Relaxed structures: Lu4Se3S

One point defect at a time was put into Lu4Se3S: S-on-Se antisite; Lu vacancy (next to 2 S and 4 Se); Lu vacancy (next to 6 Se). The perfect cell has 32 atoms. Its lattice was held, and the atoms relaxed.

Lu4Se3S (Pm-3m), relaxed in r2SCAN+D4:
{"group": "Pm-3m", "cell": {"a": 5.532}, "sites": [["Lu", "1b", 0.5, 0.5, 0.5], ["Lu", "3d", 0, 0, 0.5], ["S", "1a", 0, 0, 0], ["Se", "3c", 0, 0.5, 0.5]]}

A neutral S-on-Se antisite in Lu4Se3S (Pm-3m), 32-atom cell, relaxed in r2SCAN:
{"group": "I4/mmm", "cell": {"a": 11.097, "c": 11.097}, "sites": [["Lu", "4d", 0, 0.5, 0.25], ["Lu", "4e", 0, 0, 0.235], ["Lu", "8f", 0.25, 0.25, 0.25], ["Lu", "8i", 0, 0.2368, 0], ["Lu", "8j", 0, 0.2507, 0.5], ["S", "2a", 0, 0, 0], ["S", "8h", 0.2499, 0.2499, 0], ["Se", "2b", 0, 0, 0.5], ["Se", "4c", 0, 0.5, 0], ["Se", "16n", 0, 0.2499, 0.2501]]}

A neutral S-on-Se antisite in Lu4Se3S (Pm-3m), 32-atom cell, relaxed in PBEsol:
{"group": "I4/mmm", "cell": {"a": 10.987, "c": 10.987}, "sites": [["Lu", "4d", 0, 0.5, 0.25], ["Lu", "4e", 0, 0, 0.2368], ["Lu", "8f", 0.25, 0.25, 0.25], ["Lu", "8i", 0, 0.2385, 0], ["Lu", "8j", 0, 0.2506, 0.5], ["S", "2a", 0, 0, 0], ["S", "8h", 0.2498, 0.2498, 0], ["Se", "2b", 0, 0, 0.5], ["Se", "4c", 0, 0.5, 0], ["Se", "16n", 0, 0.2498, 0.25]]}

A neutral S-on-Se antisite in Lu4Se3S (Pm-3m), 32-atom cell, relaxed in r2SCAN+D4:
{"group": "I4/mmm", "cell": {"a": 11.065, "c": 11.065}, "sites": [["Lu", "4d", 0, 0.5, 0.25], ["Lu", "4e", 0, 0, 0.2353], ["Lu", "8f", 0.25, 0.25, 0.25], ["Lu", "8i", 0, 0.2371, 0], ["Lu", "8j", 0, 0.2507, 0.5], ["S", "2a", 0, 0, 0], ["S", "8h", 0.2499, 0.2499, 0], ["Se", "2b", 0, 0, 0.5], ["Se", "4c", 0, 0.5, 0], ["Se", "16n", 0, 0.2499, 0.2501]]}

A neutral Lu vacancy (next to 2 S and 4 Se) in Lu4Se3S (Pm-3m), 32-atom cell, relaxed in r2SCAN:
{"group": "I4/mmm", "cell": {"a": 11.097, "c": 11.097}, "sites": [["Lu", "2b", 0, 0, 0.5], ["Lu", "4c", 0, 0.5, 0], ["Lu", "8h", 0.2499, 0.2499, 0], ["Lu", "16n", 0, 0.2546, 0.2492], ["S", "4d", 0, 0.5, 0.25], ["S", "4e", 0, 0, 0.2567], ["Se", "8f", 0.25, 0.25, 0.25], ["Se", "8i", 0, 0.2435, 0], ["Se", "8j", 0, 0.2501, 0.5]]}

A neutral Lu vacancy (next to 2 S and 4 Se) in Lu4Se3S (Pm-3m), 32-atom cell, relaxed in PBEsol:
{"group": "I4/mmm", "cell": {"a": 10.987, "c": 10.987}, "sites": [["Lu", "2b", 0, 0, 0.5], ["Lu", "4c", 0, 0.5, 0], ["Lu", "8h", 0.2499, 0.2499, 0.5], ["Lu", "16n", 0, 0.2532, 0.2495], ["S", "4d", 0, 0.5, 0.25], ["S", "4e", 0, 0, 0.2547], ["Se", "8f", 0.25, 0.25, 0.25], ["Se", "8i", 0, 0.2415, 0], ["Se", "8j", 0, 0.2501, 0.5]]}

A neutral Lu vacancy (next to 2 S and 4 Se) in Lu4Se3S (Pm-3m), 32-atom cell, relaxed in r2SCAN+D4:
{"group": "I4/mmm", "cell": {"a": 11.065, "c": 11.065}, "sites": [["Lu", "2b", 0, 0, 0.5], ["Lu", "4c", 0, 0.5, 0], ["Lu", "8h", 0.2499, 0.2499, 0], ["Lu", "16n", 0, 0.2545, 0.2492], ["S", "4d", 0, 0.5, 0.25], ["S", "4e", 0, 0, 0.2563], ["Se", "8f", 0.25, 0.25, 0.25], ["Se", "8i", 0, 0.243, 0], ["Se", "8j", 0, 0.2501, 0.5]]}

A neutral Lu vacancy (next to 6 Se) in Lu4Se3S (Pm-3m), 32-atom cell, relaxed in r2SCAN:
{"group": "Im-3m", "cell": {"a": 11.097}, "sites": [["Lu", "6b", 0, 0, 0.5], ["Lu", "24h", 0, 0.2506, 0.2506], ["S", "8c", 0.25, 0.25, 0.25], ["Se", "12d", 0, 0.25, 0.5], ["Se", "12e", 0, 0, 0.2445]]}

A neutral Lu vacancy (next to 6 Se) in Lu4Se3S (Pm-3m), 32-atom cell, relaxed in PBEsol:
{"group": "Im-3m", "cell": {"a": 10.987}, "sites": [["Lu", "6b", 0, 0, 0.5], ["Lu", "24h", 0, 0.2504, 0.2504], ["S", "8c", 0.25, 0.25, 0.25], ["Se", "12d", 0, 0.25, 0.5], ["Se", "12e", 0, 0, 0.2423]]}

A neutral Lu vacancy (next to 6 Se) in Lu4Se3S (Pm-3m), 32-atom cell, relaxed in r2SCAN+D4:
{"group": "Im-3m", "cell": {"a": 11.065}, "sites": [["Lu", "6b", 0, 0, 0.5], ["Lu", "24h", 0, 0.2505, 0.2505], ["S", "8c", 0.25, 0.25, 0.25], ["Se", "12d", 0, 0.25, 0.5], ["Se", "12e", 0, 0, 0.244]]}
